Computed properties of Li2CaCd2Te4 (C2/m)

This crystal was modelled from Cs2CaCd2Te4 (C2/m) by replacing Cs by Li.

Our DFT code relaxed the cell in r2SCAN, with our DFT code's soft PAW datasets, plane waves to 500 eV, Gaussian smearing of 0.02 eV. That geometry also served for G0W0@r2SCAN (VASP). A copy was also relaxed with PBEsol (our DFT code).

Computing times, on virtual CPUs of a shared AMD EPYC server
Method | k-points | One run
r2SCAN (our DFT code) | 6×3×6 | 1.8 min on 1 CPU
PBEsol (our DFT code) | 6×3×6 | 66 s on 1 CPU
r2SCAN+SOC (our DFT code) | 6×3×6 | 4.2 min on 4 CPUs
DD-PBE0 (VASP) | 4×2×4 | not given
HSE06 (our DFT code) | 4×2×4 | 70 s on 2 CPUs
G0W0@r2SCAN (VASP) | 3×2×3 | not given
evGW0@PBEsol (VASP) | 2×2×2 | not given
One run is the wall time to compute the 9-atom cell from scratch, at fixed geometry with those k-points, plus any analysis of its bands, orbitals and charges, which differs between methods. One run of DD-PBE0 (VASP) leaves out the run for its permittivity. Semilocal runs correct the energies, forces and stresses of HSE06 (our DFT code) for a coarse k-mesh, and a single run's time leaves them out.

The cell's proportions changed by 35% as it relaxed. A machine-learned potential finds that this structure, once disturbed, distorts and gains at least 32 meV per atom. The G0W0@r2SCAN gap is rough, as its basis and k-mesh aren't fully converged. Spin-orbit coupling is left out of the properties listed below, though the crystal holds Te.

{"space_group": "C2/m (No. 12)", "abc_angstrom": [16.35, 4.388, 9.007], "angles": [90, 119.18, 90], "sites": [["Ca", "2a", 0, 0, 0], ["Cd", "4i", 0.3393, 0, 0.6245], ["Te", "4i", 0.2315, 0, 0.2566], ["Te", "4i", 0.4675, 0, 0.2189], ["Li", "4i", 0.1298, 0, 0.7451]]}

Property | r2SCAN | G0W0@r2SCAN | PBEsol
Band gap (eV) | 1.79 | 2.45 | 1.19
Formation energy (eV/atom) | −0.957 | n/a | −0.775
Volume per atom (Å³) | 31.34 | n/a | 29.21
Mean static permittivity | 15.3 | n/a | n/a
Harmonic-mean electron mass (m_e) | 0.243 | n/a | 0.186

In r2SCAN the gap is indirect; the valence edge is mainly Te p. The self-consistent evGW0@PBEsol in the program VASP gives a band gap of 2.27 eV. SOGGA11 in the program VASP has no result, as it relaxes the crystal to another structure.

At 0 K, r2SCAN finds no imaginary vibration at the zone centre, though PBEsol finds almost no stiffness against one strain.